Crystal record: Ge2ScSb3Se4Te4 (C222)

Ge2ScSb3Se4Te4 was built from GeBi2Se2Te2 (I-4m2; itself made from GeSb2Te4 by substitution) by replacing Bi by Sc, then replacing 75% of the Sc by Sb in an ordered pattern.

How was it computed?
PBE: plane-wave DFT (VASP), gave the structure
PET-OMat-S: machine-learned potential, relaxed for itself

Computing times, on virtual CPUs of a shared server
Method | k-points | One run
PBE (VASP) | 5×5×4 | 2.5 min on 4 CPUs
PET-OMat-S | n/a | under 1 s on 1 CPU
One run is the wall time to compute the 14-atom cell from scratch, at fixed geometry with those k-points, plus any analysis of its bands, orbitals and charges, which differs between methods.

A machine-learned potential finds that this structure, once disturbed, distorts and gains at least 34 meV per atom. The density of states is a broadened average over interpolated bands, and can be 20% or more from the value at the Fermi level itself.

Where are the atoms?
The crystal is orthorhombic (C222). Its primitive cell in POSCAR format:
Ge2ScSb3Se4Te4
1.0
-2.9361 -5.9749 -2.9361
2.9361 -5.9749 2.9361
-5.8623 0 5.8623
Ge Se Te Sb Sc
2 4 4 3 1
Direct
0 0 0.0013
0.5 0.5 0.4987
0.2585 0.7585 0.75
0.7696 0.2696 0.25
0.7415 0.2415 0.75
0.2304 0.7304 0.25
0.7583 0.7494 0.005
0.2494 0.2583 0.495
0.2417 0.2506 0.005
0.7506 0.7417 0.495
0.5 0.5 0.0011
0 0 0.4989
0.5 0 0.75
0 0.5 0.25

What is known of its stability?
At 0 K, PET-OMat-S finds it unstable, with imaginary vibration at the zone centre (down to 105i cm⁻¹).

What does the calculation predict?
Formation energy (eV/atom): PBE gives −0.270, PET-OMat-S gives −0.278
Volume per atom (Å³): PBE gives 29.38, PET-OMat-S gives 29.30
Density of states within 0.4 eV of E_F (states/eV per atom): PBE gives 0.29

It has no band gap in PBE, and the states at the Fermi level are mainly Te p and Sb p.